Relaxed structures: YBiO2I2

Sheets with different numbers of (001) layers were taken from layered YBiO2I2, stacked as in the bulk. Each sheet stands free in vacuum, and its atoms and in-plane lattice relaxed.

YBiO2I2 (P4mm), relaxed in HSE06+D3 (VASP):
{"group": "P4mm", "cell": {"a": 3.938, "c": 9.443}, "sites": [["Bi", "1b", 0.5, 0.5, 0.7522], ["I", "1a", 0, 0, 0.5526], ["I", "1b", 0.5, 0.5, 0.1939], ["O", "2c", 0, 0.5, 0.8817], ["Y", "1a", 0, 0, 0.996]]}

YBiO2I2 (P4mm), relaxed in BEEF-vdW (VASP):
{"group": "P4mm", "cell": {"a": 4.016, "c": 9.846}, "sites": [["Bi", "1b", 0.5, 0.5, 0.7552], ["I", "1a", 0, 0, 0.5592], ["I", "1b", 0.5, 0.5, 0.1863], ["O", "2c", 0, 0.5, 0.8828], ["Y", "1a", 0, 0, 0.9918]]}

YBiO2I2 (P4mm), relaxed in LDA (CP2K):
{"group": "P4mm", "cell": {"a": 3.914, "c": 9.024}, "sites": [["Bi", "1b", 0.5, 0.5, 0.7455], ["I", "1a", 0, 0, 0.5398], ["I", "1b", 0.5, 0.5, 0.2028], ["O", "2c", 0, 0.5, 0.8843], ["Y", "1a", 0, 0, 0.0015]]}

A sheet of YBiO2I2 (P4mm), 1 layer, relaxed in HSE06+D3 (VASP):
6
Lattice="3.9384 0 0 0 3.9384 0 0 0 19.1532" pbc="T T F"
I 1.969 1.969 6.516
Y 0 0 8.414
O 1.969 0 9.484
O 0 1.969 9.484
Bi 1.969 1.969 10.717
I 0 0 12.601

A sheet of YBiO2I2 (P4mm), 1 layer, relaxed in rVV10 (our DFT code):
6
Lattice="3.9992 0 0 0 3.9992 0 0 0 19.1532" pbc="T T F"
I 2 2 6.48
Y 0 0 8.389
O 2 0 9.47
O 0 2 9.47
Bi 2 2 10.74
I 0 0 12.666

A sheet of YBiO2I2 (P4mm), 1 layer, relaxed in r2SCAN+D3(BJ) (our DFT code):
6
Lattice="3.9542 0 0 0 3.9542 0 0 0 19.1532" pbc="T T F"
I 1.977 1.977 6.523
Y 0 0 8.409
O 1.977 0 9.482
O 0 1.977 9.482
Bi 1.977 1.977 10.717
I 0 0 12.602

A sheet of YBiO2I2 (P4mm), 1 layer, relaxed in BEEF-vdW (VASP):
6
Lattice="4.0121 0 0 0 4.0121 0 0 0 19.1532" pbc="T T F"
I 2.006 2.006 6.475
Y 0 0 8.4
O 2.006 0 9.471
O 0 2.006 9.471
Bi 2.006 2.006 10.733
I 0 0 12.664

A sheet of YBiO2I2 (P4mm), 1 layer, relaxed in LDA (CP2K):
6
Lattice="3.9075 0 0 0 3.9075 0 0 0 19.1532" pbc="T T F"
I 1.954 1.954 6.576
Y 0 0 8.408
O 1.954 0 9.464
O 0 1.954 9.464
Bi 1.954 1.954 10.722
I 0 0 12.581

A sheet of YBiO2I2 (P4mm), 2 layers, relaxed in HSE06+D3 (VASP):
12
Lattice="3.9382 0 0 0 3.9382 0 0 0 28.4123" pbc="T T F"
I 1.969 1.969 6.368
Y 0 0 8.266
O 1.969 0 9.335
O 0 1.969 9.335
Bi 1.969 1.969 10.568
I 0 0 12.444
I 1.969 1.969 15.931
Y 0 0 17.821
O 1.969 0 18.891
O 0 1.969 18.891
Bi 1.969 1.969 20.124
I 0 0 22.009

A sheet of YBiO2I2 (P4mm), 2 layers, relaxed in rVV10 (our DFT code):
12
Lattice="4.0025 0 0 0 4.0025 0 0 0 28.4123" pbc="T T F"
I 2.001 2.001 6.473
Y 0 0 8.381
O 2.001 0 9.46
O 0 2.001 9.46
Bi 2.001 2.001 10.729
I 0 0 12.643
I 2.001 2.001 15.761
Y 0 0 17.66
O 2.001 0 18.739
O 0 2.001 18.739
Bi 2.001 2.001 20.008
I 0 0 21.931

A sheet of YBiO2I2 (P4mm), 2 layers, relaxed in r2SCAN+D3(BJ) (our DFT code):
12
Lattice="3.9552 0 0 0 3.9552 0 0 0 28.4123" pbc="T T F"
I 1.978 1.978 6.514
Y 0 0 8.4
O 1.978 0 9.472
O 0 1.978 9.472
Bi 1.978 1.978 10.707
I 0 0 12.578
I 1.978 1.978 15.804
Y 0 0 17.68
O 1.978 0 18.752
O 0 1.978 18.752
Bi 1.978 1.978 19.986
I 0 0 21.869

A sheet of YBiO2I2 (P4mm), 2 layers, relaxed in BEEF-vdW (VASP):
12
Lattice="4.0137 0 0 0 4.0137 0 0 0 28.4123" pbc="T T F"
I 2.007 2.007 6.157
Y 0 0 8.081
O 2.007 0 9.152
O 0 2.007 9.152
Bi 2.007 2.007 10.413
I 0 0 12.341
I 2.007 2.007 16.057
Y 0 0 17.98
O 2.007 0 19.05
O 0 2.007 19.05
Bi 2.007 2.007 20.311
I 0 0 22.242

A sheet of YBiO2I2 (P4mm), 2 layers, relaxed in LDA (CP2K):
12
Lattice="3.9107 0 0 0 3.9107 0 0 0 28.4123" pbc="T T F"
I 1.955 1.955 6.685
Y 0 0 8.517
O 1.955 0 9.571
O 0 1.955 9.571
Bi 1.955 1.955 10.828
I 0 0 12.682
I 1.955 1.955 15.736
Y 0 0 17.561
O 1.955 0 18.616
O 0 1.955 18.616
Bi 1.955 1.955 19.872
I 0 0 21.73

A sheet of YBiO2I2 (P4mm), 3 layers, relaxed in HSE06+D3 (VASP):
18
Lattice="3.9387 0 0 0 3.9387 0 0 0 37.6713" pbc="T T F"
I 1.969 1.969 6.257
Y 0 0 8.155
O 1.969 0 9.224
O 0 1.969 9.224
Bi 1.969 1.969 10.457
I 0 0 12.331
I 1.969 1.969 15.791
Y 0 0 17.679
O 1.969 0 18.748
O 0 1.969 18.748
Bi 1.969 1.969 19.98
I 0 0 21.853
I 1.969 1.969 25.299
Y 0 0 27.187
O 1.969 0 28.257
O 0 1.969 28.257
Bi 1.969 1.969 29.489
I 0 0 31.374

A sheet of YBiO2I2 (P4mm), 3 layers, relaxed in rVV10 (our DFT code):
18
Lattice="4.0038 0 0 0 4.0038 0 0 0 37.6713" pbc="T T F"
I 2.002 2.002 6.47
Y 0 0 8.378
O 2.002 0 9.457
O 0 2.002 9.457
Bi 2.002 2.002 10.725
I 0 0 12.638
I 2.002 2.002 15.753
Y 0 0 17.651
O 2.002 0 18.729
O 0 2.002 18.729
Bi 2.002 2.002 19.998
I 0 0 21.91
I 2.002 2.002 25.024
Y 0 0 26.923
O 2.002 0 28.001
O 0 2.002 28.001
Bi 2.002 2.002 29.27
I 0 0 31.193

A sheet of YBiO2I2 (P4mm), 3 layers, relaxed in r2SCAN+D3(BJ) (our DFT code):
18
Lattice="3.9553 0 0 0 3.9553 0 0 0 37.6713" pbc="T T F"
I 1.978 1.978 6.51
Y 0 0 8.396
O 1.978 0 9.468
O 0 1.978 9.468
Bi 1.978 1.978 10.702
I 0 0 12.574
I 1.978 1.978 15.796
Y 0 0 17.67
O 1.978 0 18.741
O 0 1.978 18.741
Bi 1.978 1.978 19.976
I 0 0 21.846
I 1.978 1.978 25.067
Y 0 0 26.943
O 1.978 0 28.014
O 0 1.978 28.014
Bi 1.978 1.978 29.249
I 0 0 31.132

A sheet of YBiO2I2 (P4mm), 3 layers, relaxed in BEEF-vdW (VASP):
18
Lattice="4.0141 0 0 0 4.0141 0 0 0 37.6713" pbc="T T F"
I 2.007 2.007 5.838
Y 0 0 7.762
O 2.007 0 8.832
O 0 2.007 8.832
Bi 2.007 2.007 10.093
I 0 0 12.021
I 2.007 2.007 15.738
Y 0 0 17.66
O 2.007 0 18.73
O 0 2.007 18.73
Bi 2.007 2.007 19.991
I 0 0 21.919
I 2.007 2.007 25.636
Y 0 0 27.558
O 2.007 0 28.629
O 0 2.007 28.629
Bi 2.007 2.007 29.89
I 0 0 31.82

A sheet of YBiO2I2 (P4mm), 3 layers, relaxed in LDA (CP2K):
18
Lattice="3.9119 0 0 0 3.9119 0 0 0 37.6713" pbc="T T F"
I 1.956 1.956 6.8
Y 0 0 8.631
O 1.956 0 9.684
O 0 1.956 9.684
Bi 1.956 1.956 10.941
I 0 0 12.795
I 1.956 1.956 15.849
Y 0 0 17.674
O 1.956 0 18.728
O 0 1.956 18.728
Bi 1.956 1.956 19.985
I 0 0 21.837
I 1.956 1.956 24.878
Y 0 0 26.702
O 1.956 0 27.755
O 0 1.956 27.755
Bi 1.956 1.956 29.012
I 0 0 30.869
